Relaxed structures: SnGeS3Se

One point defect at a time was put into SnGeS3Se: S vacancy (next to 2 Ge and 1 Sn); S-on-Ge antisite; Cu interstitial. The perfect cell has 24 atoms. Its lattice was held, and the atoms relaxed.

A neutral S vacancy (next to 2 Ge and 1 Sn) in SnGeS3Se (C2/m), 24-atom cell, relaxed in LDA:
23
Lattice="3.4905 -6.0457 0 -3.5017 2.0088 5.8073 -10.888 -6.2862 -0.146" pbc="T T T"
Sn -3.935 -6.306 0.177
S -3.53 -4.038 0.966
Se 0.127 -3.965 1.189
S -7.42 -10.246 1.296
S -9.118 -7.239 1.31
S -1.927 -7.142 1.401
S -1.73 -0.973 1.423
Se -6.821 -4.292 1.605
S -5.337 -7.598 1.814
Ge -10.845 -8.265 2.623
Sn -1.91 -4.926 2.619
Sn -9.109 -5.156 2.783
Ge 1.705 -5.032 2.795
Ge -5.746 -5.782 3.108
Ge -6.877 -2.121 3.221
S -9.131 -9.298 3.987
S -1.721 -2.862 4.093
S -3.569 0.061 4.14
Se -10.99 -6.311 4.225
Se -3.854 -5.551 4.427
S -9.066 -3.284 4.435
S -7.403 -6.401 4.473
Sn -0.017 -3.967 5.682

A neutral S-on-Ge antisite in SnGeS3Se (C2/m), 24-atom cell, relaxed in LDA:
24
Lattice="3.4905 -6.0457 0 -3.5017 2.0088 5.8073 -10.888 -6.2862 -0.146" pbc="T T T"
Sn -3.699 -6.166 -0.073
Sn 0 0 0
Se -7.179 -4.141 1.258
Se 0.042 -4.014 1.305
S -7.473 -10.272 1.375
S -9.165 -7.323 1.406
S -5.445 -7.173 1.5
S -1.966 -7.248 1.455
S -3.732 -4.141 1.465
S -1.754 -1.012 1.573
Sn -9.077 -5.194 2.804
Ge -5.45 -5.162 2.831
Ge -7.195 -2.139 2.831
Sn -1.823 -5.129 2.857
Ge -0.006 -2.018 2.904
S -1.751 1.004 2.904
S -9.145 -9.311 4.088
S -7.167 -6.182 4.196
S -8.933 -3.075 4.206
S -5.454 -3.15 4.161
S -1.734 -3 4.255
S -3.426 -0.051 4.286
Se -10.942 -6.309 4.357
Se -3.721 -6.182 4.403

A neutral Cu interstitial in SnGeS3Se (C2/m), 24-atom cell, relaxed in LDA:
25
Lattice="3.4905 -6.0457 0 -3.5017 2.0088 5.8073 -10.888 -6.2862 -0.146" pbc="T T T"
Sn 3.473 -6.038 0.002
Cu -1.849 -3.083 -0.037
Se -7.192 -4.063 1.254
Se 0.01 -4.069 1.297
S -7.458 -10.311 1.393
S -9.135 -7.338 1.366
S -3.611 -4.064 1.351
S -1.964 -7.243 1.479
S -5.442 -7.143 1.484
S -1.741 -1.147 1.482
Ge -12.585 -5.323 2.814
Sn -9.044 -5.222 2.794
Ge -5.504 -5.12 2.774
Ge -3.733 -8.148 2.863
Sn -1.855 -5.101 2.867
Ge 0.023 -2.055 2.871
S -9.156 -9.346 4.104
S -7.14 -6.178 4.195
S -8.953 -3.106 4.223
Se -10.897 -6.38 4.334
S -5.46 -3.01 4.252
S -1.746 -2.96 4.256
Se -3.72 -6.134 4.438
S -3.59 -0.093 4.383
Sn -7.183 -4.165 5.732
